Relaxed structures: CuAsN2

Films of CuAsN2 with (110) faces were cut to different thicknesses. Each has the bulk's composition, and bare surfaces. Indices refer to the conventional cell of the ordered crystal (I-42d). The in-plane lattice was held at the bulk's, and all atoms relaxed.

The (110) surface of CuAsN2 (I-42d), 4.8 Å film, relaxed in LDA (VASP):
12
Lattice="5.3128 0.0002 0 -1.4807 5.1022 0 0 0 16.4182" pbc="T T F"
As -0.691 2.526 6.427
N 2.876 1.969 6.75
N -0.626 4.326 6.707
Cu 2.419 0.12 6.881
N 0.161 1.961 8.101
As 1.941 2.532 8.209
Cu -1.423 5.059 8.209
N 1.993 4.401 8.318
Cu 4.391 2.746 9.537
N 2.742 1.791 9.668
N -0.497 4.498 9.712
As 1.214 5.062 9.992

The (110) surface of CuAsN2 (I-42d), 6.4 Å film, relaxed in LDA (VASP):
16
Lattice="5.3128 0.0002 0 -1.4807 5.1022 0 0 0 18.0137" pbc="T T F"
As -0.688 2.478 6.394
N -0.616 4.249 6.713
N 2.867 1.994 6.778
Cu 2.334 0.168 6.853
N 0.192 1.955 8.114
As 1.931 2.6 8.174
Cu -1.384 5.056 8.226
N 1.982 4.461 8.286
N 2.722 1.91 9.728
As 2.671 0.049 9.84
Cu -0.644 2.505 9.787
N -0.548 4.506 9.9
Cu 1.594 2.719 11.16
N 2.126 4.545 11.235
N 0.125 1.698 11.301
As -1.428 5.029 11.619

The (110) surface of CuAsN2 (I-42d), 8.0 Å film, relaxed in LDA (VASP):
20
Lattice="5.3128 0.0002 0 -1.4807 5.1022 0 0 0 19.6091" pbc="T T F"
As -0.686 2.461 6.374
N -0.618 4.234 6.701
Cu 2.327 0.156 6.842
N 2.87 1.985 6.778
N 0.189 1.99 8.11
As 1.924 2.572 8.173
Cu -1.426 5.077 8.155
N 1.978 4.441 8.313
N 2.709 1.869 9.729
As 2.618 0.029 9.805
Cu -0.637 2.473 9.805
N -0.605 4.531 9.88
N 2.034 4.516 11.296
As 3.814 5.089 11.436
N 0.057 1.815 11.499
Cu 1.955 2.506 11.454
Cu 2.415 0.273 12.767
N -0.672 4.344 12.831
N 2.991 1.965 12.908
As -0.639 2.524 13.235

The (110) surface of CuAsN2 (I-42d), 9.6 Å film, relaxed in LDA (VASP):
24
Lattice="5.3128 0.0002 0 -1.4807 5.1022 0 0 0 21.2045" pbc="T T F"
As -0.68 2.463 6.354
N -0.617 4.24 6.701
N 2.876 1.987 6.763
Cu 2.325 0.157 6.85
N 0.199 1.992 8.077
As 1.929 2.567 8.159
Cu -1.439 5.07 8.166
N 1.971 4.437 8.304
N 2.694 1.871 9.723
Cu -0.663 2.513 9.735
As 2.651 0.046 9.806
N -0.577 4.544 9.914
N 2.079 4.544 11.29
As -0.006 0.046 11.399
N 0.038 1.871 11.482
Cu 1.993 2.514 11.469
N -0.685 4.437 12.9
As -0.728 2.567 13.045
Cu 1.218 5.07 13.039
N 2.856 1.992 13.127
Cu 4.981 0.157 14.354
N 0.22 1.987 14.441
N 2.039 4.241 14.503
As 1.976 2.464 14.85
